Relaxed structures: Ga2TeSe

Hydrostatic pressure was applied to Ga2TeSe. The atoms and the lattice relaxed at each pressure.

Ga2TeSe (P-6m2), at 1 GPa, relaxed in PBE+D3(BJ) (VASP):
{"group": "P-6m2", "cell": {"a": 3.911, "c": 15.803}, "sites": [["Ga", "2g", 0, 0, 0.0772], ["Ga", "2i", "2/3", "1/3", 0.4235], ["Se", "2i", "2/3", "1/3", 0.147], ["Te", "2h", "1/3", "2/3", 0.3382]]}

Ga2TeSe (P-6m2), at 2 GPa, relaxed in PBE+D3(BJ) (VASP):
{"group": "P-6m2", "cell": {"a": 3.887, "c": 15.591}, "sites": [["Ga", "2g", 0, 0, 0.0778], ["Ga", "2i", "2/3", "1/3", 0.4229], ["Se", "2i", "2/3", "1/3", 0.1488], ["Te", "2h", "1/3", "2/3", 0.3362]]}

Ga2TeSe (P-6m2), at 3 GPa, relaxed in PBE+D3(BJ) (VASP):
{"group": "P-6m2", "cell": {"a": 3.865, "c": 15.427}, "sites": [["Ga", "2g", 0, 0, 0.0783], ["Ga", "2i", "2/3", "1/3", 0.4224], ["Se", "2i", "2/3", "1/3", 0.1502], ["Te", "2h", "1/3", "2/3", 0.3346]]}

Ga2TeSe (P-6m2), at 4 GPa, relaxed in PBE+D3(BJ) (VASP):
{"group": "P-6m2", "cell": {"a": 3.844, "c": 15.298}, "sites": [["Ga", "2g", 0, 0, 0.0786], ["Ga", "2i", "2/3", "1/3", 0.4221], ["Se", "2i", "2/3", "1/3", 0.1512], ["Te", "2h", "1/3", "2/3", 0.3333]]}
